Relaxed structures: MgY2GeO6

In MgY2GeO6, every Mg atom was replaced by Ca, Ni or Zn. Each began in the structure of MgY2GeO6, and the atoms and the lattice relaxed within its symmetry.

MgY2GeO6 (R-3), relaxed in PBEsol+U (VASP):
{"group": "R-3", "cell": {"a": 5.437, "c": 12.903}, "sites": [["Ge", "3b", 0, 0, 0.5], ["Mg", "3a", 0, 0, 0], ["O", "18f", 0.021, 0.4167, 0.2515], ["Y", "6c", 0, 0, 0.261]]}

MgY2GeO6 (R-3), relaxed in MS1 (VASP):
{"group": "R-3", "cell": {"a": 5.432, "c": 12.947}, "sites": [["Ge", "3b", 0, 0, 0.5], ["Mg", "3a", 0, 0, 0], ["O", "18f", 0.0215, 0.4193, 0.2503], ["Y", "6c", 0, 0, 0.2591]]}

MgY2GeO6 (R-3), relaxed in BLYP (SIESTA):
{"group": "R-3", "cell": {"a": 5.574, "c": 13.353}, "sites": [["Ge", "3b", 0, 0, 0.5], ["Mg", "3a", 0, 0, 0], ["O", "18f", 0.0242, 0.4138, 0.2522], ["Y", "6c", 0, 0, 0.2651]]}

CaY2GeO6 (R-3), relaxed in PBEsol (our DFT code):
{"group": "R-3", "cell": {"a": 5.673, "c": 13.434}, "sites": [["Ca", "3a", 0, 0, 0], ["Ge", "3b", 0, 0, 0.5], ["O", "18f", 0.0253, 0.2825, 0.585], ["Y", "6c", 0, 0, 0.2771]]}

CaY2GeO6 (R-3), relaxed in r2SCAN (our DFT code):
{"group": "R-3", "cell": {"a": 5.688, "c": 13.44}, "sites": [["Ca", "3a", 0, 0, 0], ["Ge", "3b", 0, 0, 0.5], ["O", "18f", 0.0263, 0.2821, 0.5842], ["Y", "6c", 0, 0, 0.2757]]}

CaY2GeO6 (R-3), relaxed in PBEsol+U (VASP):
{"group": "R-3", "cell": {"a": 5.682, "c": 13.486}, "sites": [["Ca", "3a", 0, 0, 0], ["Ge", "3b", 0, 0, 0.5], ["O", "18f", 0.0249, 0.2833, 0.5853], ["Y", "6c", 0, 0, 0.2776]]}

CaY2GeO6 (R-3), relaxed in r2SCAN+rVV10 (our DFT code):
{"group": "R-3", "cell": {"a": 5.671, "c": 13.358}, "sites": [["Ca", "3a", 0, 0, 0], ["Ge", "3b", 0, 0, 0.5], ["O", "18f", 0.0278, 0.2832, 0.5841], ["Y", "6c", 0, 0, 0.2742]]}

CaY2GeO6 (R-3), relaxed in MS1 (VASP):
{"group": "R-3", "cell": {"a": 5.714, "c": 13.581}, "sites": [["Ca", "3a", 0, 0, 0], ["Ge", "3b", 0, 0, 0.5], ["O", "18f", 0.0216, 0.2797, 0.5841], ["Y", "6c", 0, 0, 0.2777]]}

NiY2GeO6 (R-3), spin-polarized, relaxed in PBEsol (our DFT code):
{"group": "R-3", "cell": {"a": 5.437, "c": 12.628}, "sites": [["Ge", "3b", 0, 0, 0.5], ["Ni", "3a", 0, 0, 0], ["O", "18f", 0.0212, 0.4162, 0.2514], ["Y", "6c", 0, 0, 0.256]]}

NiY2GeO6 (R-3), spin-polarized, relaxed in r2SCAN (our DFT code):
{"group": "R-3", "cell": {"a": 5.441, "c": 12.748}, "sites": [["Ge", "3b", 0, 0, 0.5], ["Ni", "3a", 0, 0, 0], ["O", "18f", 0.0222, 0.4184, 0.2505], ["Y", "6c", 0, 0, 0.2563]]}

NiY2GeO6 (R-3), spin-polarized, relaxed in PBEsol+U (VASP):
{"group": "R-3", "cell": {"a": 5.426, "c": 12.71}, "sites": [["Ge", "3b", 0, 0, 0.5], ["Ni", "3a", 0, 0, 0], ["O", "18f", 0.018, 0.4156, 0.2513], ["Y", "6c", 0, 0, 0.2562]]}

NiY2GeO6 (R-3), spin-polarized, relaxed in r2SCAN+rVV10 (our DFT code):
{"group": "R-3", "cell": {"a": 5.428, "c": 12.68}, "sites": [["Ge", "3b", 0, 0, 0.5], ["Ni", "3a", 0, 0, 0], ["O", "18f", 0.0211, 0.4185, 0.2503], ["Y", "6c", 0, 0, 0.2548]]}

NiY2GeO6 (R-3), spin-polarized, relaxed in MS1 (VASP):
{"group": "R-3", "cell": {"a": 5.454, "c": 12.831}, "sites": [["Ge", "3b", 0, 0, 0.5], ["Ni", "3a", 0, 0, 0], ["O", "18f", 0.0235, 0.4174, 0.2506], ["Y", "6c", 0, 0, 0.2579]]}

ZnY2GeO6 (R-3), relaxed in HSE06 (our DFT code):
{"group": "R-3", "cell": {"a": 5.469, "c": 12.949}, "sites": [["Ge", "3b", 0, 0, 0.5], ["O", "18f", 0.0292, 0.4175, 0.2511], ["Y", "6c", 0, 0, 0.2637], ["Zn", "3a", 0, 0, 0]]}

ZnY2GeO6 (R-3), relaxed in PBEsol (our DFT code):
{"group": "R-3", "cell": {"a": 5.469, "c": 12.869}, "sites": [["Ge", "3b", 0, 0, 0.5], ["O", "18f", 0.0272, 0.4165, 0.2516], ["Y", "6c", 0, 0, 0.2622], ["Zn", "3a", 0, 0, 0]]}

ZnY2GeO6 (R-3), relaxed in r2SCAN (our DFT code):
{"group": "R-3", "cell": {"a": 5.47, "c": 12.891}, "sites": [["Ge", "3b", 0, 0, 0.5], ["O", "18f", 0.0263, 0.4182, 0.2506], ["Y", "6c", 0, 0, 0.26], ["Zn", "3a", 0, 0, 0]]}

ZnY2GeO6 (R-3), relaxed in PBEsol+U (VASP):
{"group": "R-3", "cell": {"a": 5.443, "c": 12.827}, "sites": [["Ge", "3b", 0, 0, 0.5], ["O", "18f", 0.0209, 0.4159, 0.2516], ["Y", "6c", 0, 0, 0.2594], ["Zn", "3a", 0, 0, 0]]}

ZnY2GeO6 (R-3), relaxed in r2SCAN+rVV10 (our DFT code):
{"group": "R-3", "cell": {"a": 5.456, "c": 12.82}, "sites": [["Ge", "3b", 0, 0, 0.5], ["O", "18f", 0.0251, 0.4183, 0.2504], ["Y", "6c", 0, 0, 0.2584], ["Zn", "3a", 0, 0, 0]]}

ZnY2GeO6 (R-3), relaxed in MS1 (VASP):
{"group": "R-3", "cell": {"a": 5.492, "c": 12.99}, "sites": [["Ge", "3b", 0, 0, 0.5], ["O", "18f", 0.0286, 0.4167, 0.2508], ["Y", "6c", 0, 0, 0.2622], ["Zn", "3a", 0, 0, 0]]}

ZnY2GeO6 (R-3), relaxed in BLYP (SIESTA):
{"group": "R-3", "cell": {"a": 5.626, "c": 13.436}, "sites": [["Ge", "3b", 0, 0, 0.5], ["O", "18f", 0.0306, 0.4119, 0.2527], ["Y", "6c", 0, 0, 0.2682], ["Zn", "3a", 0, 0, 0]]}
